Relaxed structures: MoSeTe

In MoSeTe, every Mo atom was replaced by Zr, Hf or W. Each began in the structure of MoSeTe, and the atoms and the lattice relaxed within its symmetry.

ZrSeTe (P-6m2), relaxed in rev-vdW-DF2 (VASP):
{"group": "P-6m2", "cell": {"a": 3.78, "c": 13.423}, "sites": [["Se", "2g", 0, 0, 0.1238], ["Te", "2i", "2/3", "1/3", 0.358], ["Zr", "1b", 0, 0, 0.5], ["Zr", "1e", "2/3", "1/3", 0]]}

HfSeTe (P-6m2), relaxed in rev-vdW-DF2 (VASP):
{"group": "P-6m2", "cell": {"a": 3.743, "c": 13.506}, "sites": [["Hf", "1b", 0, 0, 0.5], ["Hf", "1e", "2/3", "1/3", 0], ["Se", "2g", 0, 0, 0.1226], ["Te", "2i", "2/3", "1/3", 0.3594]]}

HfSeTe (P-6m2), held on the lattice of MoSeTe, relaxed in rev-vdW-DF2 (VASP):
{"group": "P-6m2", "cell": {"a": 3.415, "c": 13.541}, "sites": [["Hf", "1b", 0, 0, 0.5], ["Hf", "1e", "2/3", "1/3", 0], ["Se", "2g", 0, 0, 0.1283], ["Te", "2i", "2/3", "1/3", 0.3452]]}
